Relaxed structures: Co3Ni2Si10

Biaxial strain was applied to Co3Ni2Si10 in the (001) plane. Positive strain is tensile. Indices refer to the conventional cell of the ordered crystal (Immm). On the cubic axes of the simpler crystal in which Co and Ni aren't told apart, (001) is of the type {110}. The atoms and the rest of the lattice relaxed, so that the only stress is the imposed one.

Co3Ni2Si10 (Immm), relaxed in r2SCAN (VASP):
{"group": "Immm", "cell": {"a": 3.764, "b": 5.328, "c": 18.863}, "sites": [["Co", "2c", 0, 0, 0.5], ["Co", "4i", 0, 0, 0.1013], ["Ni", "4i", 0, 0, 0.2992], ["Si", "4g", 0, 0.2481, 0], ["Si", "8l", 0, 0.2497, 0.1985], ["Si", "8l", 0, 0.2514, 0.4021]]}

Co3Ni2Si10 (Immm), relaxed in PBEsol (Quantum ESPRESSO):
{"group": "Immm", "cell": {"a": 3.764, "b": 5.328, "c": 18.854}, "sites": [["Co", "2c", 0, 0, 0.5], ["Co", "4i", 0, 0, 0.1013], ["Ni", "4i", 0, 0, 0.2993], ["Si", "4g", 0, 0.2484, 0], ["Si", "8l", 0, 0.2495, 0.1985], ["Si", "8l", 0, 0.2516, 0.4021]]}

Co3Ni2Si10 (Immm), -2% biaxial strain in the (001) plane, relaxed in r2SCAN (VASP):
{"group": "Immm", "cell": {"a": 3.689, "b": 5.221, "c": 19.142}, "sites": [["Co", "2c", 0, 0, 0.5], ["Co", "4i", 0, 0, 0.1014], ["Ni", "4i", 0, 0, 0.2991], ["Si", "4g", 0, 0.2439, 0], ["Si", "8l", 0, 0.2455, 0.1985], ["Si", "8l", 0, 0.2467, 0.402]]}

Co3Ni2Si10 (Immm), -2% biaxial strain in the (001) plane, relaxed in PBEsol (Quantum ESPRESSO):
{"group": "Immm", "cell": {"a": 3.689, "b": 5.221, "c": 19.151}, "sites": [["Co", "2c", 0, 0, 0.5], ["Co", "4i", 0, 0, 0.1013], ["Ni", "4i", 0, 0, 0.2991], ["Si", "4g", 0, 0.2441, 0], ["Si", "8l", 0, 0.2453, 0.1985], ["Si", "8l", 0, 0.2469, 0.4021]]}

Co3Ni2Si10 (Immm), -1% biaxial strain in the (001) plane, relaxed in r2SCAN (VASP):
{"group": "Immm", "cell": {"a": 3.726, "b": 5.275, "c": 19.005}, "sites": [["Co", "2c", 0, 0, 0.5], ["Co", "4i", 0, 0, 0.1013], ["Ni", "4i", 0, 0, 0.2992], ["Si", "4g", 0, 0.2459, 0], ["Si", "8l", 0, 0.2475, 0.1985], ["Si", "8l", 0, 0.249, 0.4021]]}

Co3Ni2Si10 (Immm), -1% biaxial strain in the (001) plane, relaxed in PBEsol (Quantum ESPRESSO):
{"group": "Immm", "cell": {"a": 3.726, "b": 5.274, "c": 19.005}, "sites": [["Co", "2c", 0, 0, 0.5], ["Co", "4i", 0, 0, 0.1013], ["Ni", "4i", 0, 0, 0.2992], ["Si", "4g", 0, 0.2461, 0], ["Si", "8l", 0, 0.2474, 0.1985], ["Si", "8l", 0, 0.2491, 0.4021]]}

Co3Ni2Si10 (Immm), +1% biaxial strain in the (001) plane, relaxed in r2SCAN (VASP):
{"group": "Immm", "cell": {"a": 3.801, "b": 5.381, "c": 18.712}, "sites": [["Co", "2c", 0, 0, 0.5], ["Co", "4i", 0, 0, 0.1012], ["Ni", "4i", 0, 0, 0.2993], ["Si", "4g", 0, 0.2506, 0], ["Si", "8l", 0, 0.2519, 0.1985], ["Si", "8l", 0, 0.254, 0.4021]]}

Co3Ni2Si10 (Immm), +1% biaxial strain in the (001) plane, relaxed in PBEsol (Quantum ESPRESSO):
{"group": "Immm", "cell": {"a": 3.802, "b": 5.381, "c": 18.71}, "sites": [["Co", "2c", 0, 0, 0.5], ["Co", "4i", 0, 0, 0.1012], ["Ni", "4i", 0, 0, 0.2994], ["Si", "4g", 0, 0.2508, 0], ["Si", "8l", 0, 0.2517, 0.1985], ["Si", "8l", 0, 0.2542, 0.4022]]}

Co3Ni2Si10 (Immm), +2% biaxial strain in the (001) plane, relaxed in r2SCAN (VASP):
{"group": "Immm", "cell": {"a": 3.839, "b": 5.434, "c": 18.572}, "sites": [["Co", "2c", 0, 0, 0.5], ["Co", "4i", 0, 0, 0.1012], ["Ni", "4i", 0, 0, 0.2995], ["Si", "4g", 0, 0.2531, 0], ["Si", "8l", 0, 0.254, 0.1985], ["Si", "8l", 0, 0.2566, 0.4022]]}

Co3Ni2Si10 (Immm), +2% biaxial strain in the (001) plane, relaxed in PBEsol (Quantum ESPRESSO):
{"group": "Immm", "cell": {"a": 3.839, "b": 5.434, "c": 18.563}, "sites": [["Co", "2c", 0, 0, 0.5], ["Co", "4i", 0, 0, 0.1011], ["Ni", "4i", 0, 0, 0.2995], ["Si", "4g", 0, 0.2533, 0], ["Si", "8l", 0, 0.2537, 0.1985], ["Si", "8l", 0, 0.2567, 0.4022]]}

Co3Ni2Si10 (Immm), +2% biaxial strain in the (001) plane, other dimensions held, relaxed in r2SCAN (VASP):
{"group": "Immm", "cell": {"a": 3.839, "b": 5.434, "c": 18.86}, "sites": [["Co", "2c", 0, 0, 0.5], ["Co", "4i", 0, 0, 0.1013], ["Ni", "4i", 0, 0, 0.2993], ["Si", "4g", 0, 0.2508, 0], ["Si", "8l", 0, 0.2521, 0.1984], ["Si", "8l", 0, 0.2545, 0.4022]]}

Co3Ni2Si10 (Immm), +2% biaxial strain in the (001) plane, other dimensions held, relaxed in PBEsol (Quantum ESPRESSO):
{"group": "Immm", "cell": {"a": 3.839, "b": 5.434, "c": 18.852}, "sites": [["Co", "2c", 0, 0, 0.5], ["Co", "4i", 0, 0, 0.1012], ["Ni", "4i", 0, 0, 0.2994], ["Si", "4g", 0, 0.2511, 0], ["Si", "8l", 0, 0.2519, 0.1984], ["Si", "8l", 0, 0.2546, 0.4023]]}
